Relaxed structures: Co4Pt3Pd

Hydrostatic pressure was applied to Co4Pt3Pd. The atoms and the lattice relaxed at each pressure.

Co4Pt3Pd (Pmmm), at 4 GPa, spin-polarized, relaxed in PBEsol (VASP):
{"group": "Pmmm", "cell": {"a": 2.635, "b": 5.273, "c": 7.281}, "sites": [["Co", "4u", 0, 0.2509, 0.2503], ["Pd", "1d", 0.5, 0, 0.5], ["Pt", "1b", 0.5, 0, 0], ["Pt", "1f", 0.5, 0.5, 0], ["Pt", "1h", 0.5, 0.5, 0.5]]}

Co4Pt3Pd (Pmmm), at 8 GPa, spin-polarized, relaxed in PBEsol (VASP):
{"group": "Pmmm", "cell": {"a": 2.624, "b": 5.249, "c": 7.24}, "sites": [["Co", "4u", 0, 0.2506, 0.2504], ["Pd", "1d", 0.5, 0, 0.5], ["Pt", "1b", 0.5, 0, 0], ["Pt", "1f", 0.5, 0.5, 0], ["Pt", "1h", 0.5, 0.5, 0.5]]}

Co4Pt3Pd (Pmmm), at 12 GPa, spin-polarized, relaxed in PBEsol (VASP):
{"group": "Pmmm", "cell": {"a": 2.613, "b": 5.227, "c": 7.2}, "sites": [["Co", "4u", 0, 0.2503, 0.2505], ["Pd", "1d", 0.5, 0, 0.5], ["Pt", "1b", 0.5, 0, 0], ["Pt", "1f", 0.5, 0.5, 0], ["Pt", "1h", 0.5, 0.5, 0.5]]}

Co4Pt3Pd (Pmmm), at 16 GPa, spin-polarized, relaxed in PBEsol (VASP):
{"group": "Pmmm", "cell": {"a": 2.603, "b": 5.207, "c": 7.162}, "sites": [["Co", "4u", 0, 0.2501, 0.2506], ["Pd", "1d", 0.5, 0, 0.5], ["Pt", "1b", 0.5, 0, 0], ["Pt", "1f", 0.5, 0.5, 0], ["Pt", "1h", 0.5, 0.5, 0.5]]}
